Relaxed structures: Ti2IrO5

Films of Ti2IrO5 were cut with (001) or (100) faces. Each has the bulk's composition, and bare surfaces. Indices refer to the conventional cell of the ordered crystal (C2/m). The in-plane lattice was held at the bulk's, and all atoms relaxed.

Ti2IrO5 (C2/m), spin-polarized, relaxed in PBEsol (doubtful):
{"group": "C2/m", "cell": {"a": 9.574, "b": 3.919, "c": 9.723, "beta": 91.45}, "sites": [["Ir", "4i", 0.1435, 0.5, 0.0673], ["O", "4i", 0.0481, 0.5, 0.6281], ["O", "4i", 0.0587, 0.5, 0.8803], ["O", "4i", 0.1707, 0, 0.4297], ["O", "4i", 0.1833, 0, 0.0575], ["O", "4i", 0.2459, 0.5, 0.2654], ["Ti", "4i", 0.138, 0.5, 0.4505], ["Ti", "4i", 0.2015, 0.5, 0.7516]]}

The (001) surface of Ti2IrO5 (C2/m), 9.7 Å film, spin-polarized, relaxed in r2SCAN:
16
Lattice="3.9321 0 0 -1.9661 4.8665 0 0 0 21.7581" pbc="T T F"
O 0 4.308 6.935
Ti 1.966 1.266 7.081
O 0 1.6 7.137
Ti 0 3.219 8.354
O 1.966 2.692 8.477
O 0 4.599 9.617
Ir 1.966 1.643 10.333
O 0 2.041 10.267
Ir 0 3.724 11.425
O 1.966 3.326 11.491
O 1.966 0.769 12.141
O 0 2.676 13.281
Ti 1.966 2.149 13.404
O 1.966 3.768 14.621
Ti 0 4.101 14.677
O 1.966 1.059 14.823

The (001) surface of Ti2IrO5 (C2/m), 9.7 Å film, spin-polarized, relaxed in PBEsol:
16
Lattice="3.9193 0 0 -1.9597 4.787 0 0 0 21.7581" pbc="T T F"
O 0 1.745 6.829
Ti 1.96 1.41 6.912
O 0 4.42 7.071
Ti 0 3.13 8.349
O 1.96 2.59 8.455
O 0 4.504 9.634
Ir 1.96 1.606 10.317
O 0 2.005 10.259
Ir 0 3.674 11.441
O 1.96 3.275 11.499
O 1.96 0.775 12.124
O 0 2.69 13.303
Ti 1.96 2.15 13.409
O 1.96 0.859 14.687
Ti 0 3.869 14.846
O 1.96 3.534 14.929

The (100) surface of Ti2IrO5 (C2/m), 9.6 Å film, spin-polarized, relaxed in r2SCAN:
32
Lattice="3.9321 0 0 0 9.7947 0 0 0 21.6497" pbc="T T F"
O 1.966 5.948 6.658
O 1.966 8.935 6.686
Ir 1.966 0.974 7.473
Ti 1.966 4.435 7.517
O 0 0.604 7.694
O 0 4.172 7.794
Ti 1.966 7.598 7.769
O 0 7.177 8.423
O 1.966 2.673 8.648
Ti 0 2.22 8.884
O 1.966 5.424 9.176
O 1.966 8.578 9.442
Ir 0 9.066 9.4
Ti 0 5.491 9.543
O 0 1.077 10.319
O 0 3.65 10.367
O 0 5.901 11.283
O 0 8.473 11.33
Ti 0 4.059 12.107
Ir 0 0.485 12.249
O 1.966 0.973 12.207
O 1.966 4.127 12.474
Ti 0 7.33 12.766
O 1.966 6.878 13.002
O 0 2.374 13.227
Ti 1.966 1.953 13.881
O 0 5.378 13.855
O 0 8.947 13.955
Ti 1.966 5.115 14.132
Ir 1.966 8.576 14.177
O 1.966 0.616 14.964
O 1.966 3.602 14.992

The (100) surface of Ti2IrO5 (C2/m), 9.6 Å film, spin-polarized, relaxed in PBEsol:
32
Lattice="3.9193 0 0 0 9.7233 0 0 0 21.6497" pbc="T T F"
O 1.96 8.812 6.538
O 1.96 5.963 6.678
Ir 1.96 0.81 7.47
O 0 0.491 7.678
Ti 1.96 4.53 7.661
O 0 4.214 7.836
Ti 1.96 7.59 7.773
O 1.96 2.617 8.437
O 0 7.154 8.401
Ti 0 2.187 8.822
O 1.96 5.519 9.272
Ir 0 8.987 9.403
O 1.96 8.447 9.54
Ti 0 5.48 9.577
O 0 1.071 10.295
O 0 3.626 10.302
O 0 5.855 11.348
O 0 8.409 11.355
O 1.96 1.034 12.11
Ti 0 4.001 12.072
Ir 0 0.493 12.247
O 1.96 3.962 12.378
Ti 0 7.294 12.828
O 0 2.327 13.249
O 1.96 6.864 13.213
O 0 5.267 13.813
Ti 1.96 1.891 13.876
Ti 1.96 4.951 13.989
O 0 8.99 13.971
Ir 1.96 8.671 14.18
O 1.96 3.518 14.972
O 1.96 0.668 15.111
